Relaxed structures: NiBNBi

Sheets with different numbers of (001) layers were taken from layered NiBNBi, stacked as in the bulk. Indices refer to the conventional cell of the ordered crystal (P4/nmm). Each sheet stands free in vacuum, and its atoms and in-plane lattice relaxed.

A sheet of NiBNBi (P4/nmm), 1 layer, unstable to distortion according to a learned potential, relaxed in PBE+D3(BJ) (VASP):
8
Lattice="3.6198 0 0 0 3.6198 0 0 0 18.1687" pbc="T T F"
N 0 1.81 6.498
Bi 1.81 0 6.708
B 0 1.81 7.896
Ni 0 0 9.084
Ni 1.81 1.81 9.084
B 1.81 0 10.273
Bi 0 1.81 11.461
N 1.81 0 11.671

A sheet of NiBNBi (P4/nmm), 2 layers, relaxed in PBE+D3(BJ) (VASP):
16
Lattice="3.623 0 0 0 3.623 0 0 0 26.0881" pbc="T T F"
N 0 1.812 6.536
Bi 1.812 0 6.725
B 0 1.812 7.933
Ni 0 0 9.111
Ni 1.812 1.812 9.111
B 1.812 0 10.293
Bi 0 1.812 11.48
N 1.812 0 11.707
N 0 1.812 14.381
Bi 1.812 0 14.608
B 0 1.812 15.796
Ni 0 0 16.977
Ni 1.812 1.812 16.977
B 1.812 0 18.156
Bi 0 1.812 19.363
N 1.812 0 19.552
